Relaxed structures: MgZnO2

One point defect at a time was put into MgZnO2: Mg vacancy (site 2 of 2); Zn vacancy (site 1 of 2). The perfect cell has 32 atoms. Its lattice was held, and the atoms relaxed.

A neutral Mg vacancy (site 2 of 2) in MgZnO2 (R3m), 32-atom cell, spin-polarized, relaxed in PBE (VASP):
{"group": "R3m", "cell": {"a": 6.535, "c": 31.914}, "sites": [["Mg", "3a", 0, 0, 0.4993], ["Mg", "9b", 0.006, 0.503, 0.7508], ["Mg", "9b", 0.1672, 0.3344, 0.8328], ["O", "3a", 0, 0, 0.0634], ["O", "3a", 0, 0, 0.3114], ["O", "3a", 0, 0, 0.5618], ["O", "3a", 0, 0, 0.8198], ["O", "9b", 0.0002, 0.5001, 0.3124], ["O", "9b", 0.0009, 0.5005, 0.8127], ["O", "9b", 0.0386, 0.5193, 0.0604], ["O", "9b", 0.1672, 0.3345, 0.8956], ["Zn", "3a", 0, 0, 0.0009], ["Zn", "3a", 0, 0, 0.2494], ["Zn", "9b", 0.1669, 0.3337, 0.583], ["Zn", "9b", 0.1669, 0.3338, 0.3338]]}

A neutral Zn vacancy (site 1 of 2) in MgZnO2 (R3m), 32-atom cell, spin-polarized, relaxed in PBE (VASP):
{"group": "R3m", "cell": {"a": 6.535, "c": 31.914}, "sites": [["Mg", "3a", 0, 0, 0.499], ["Mg", "3a", 0, 0, 0.7492], ["Mg", "9b", 0.1668, 0.3337, 0.8322], ["Mg", "9b", 0.1671, 0.3342, 0.0827], ["O", "3a", 0, 0, 0.0706], ["O", "3a", 0, 0, 0.3127], ["O", "3a", 0, 0, 0.5611], ["O", "3a", 0, 0, 0.8119], ["O", "9b", 0.0006, 0.5003, 0.5617], ["O", "9b", 0.0007, 0.5004, 0.0633], ["O", "9b", 0.0293, 0.5146, 0.3112], ["O", "9b", 0.1675, 0.3351, 0.1459], ["Zn", "3a", 0, 0, 0.2498], ["Zn", "9b", 0.0001, 0.5001, 0.2501], ["Zn", "9b", 0.0019, 0.501, 0.0012]]}
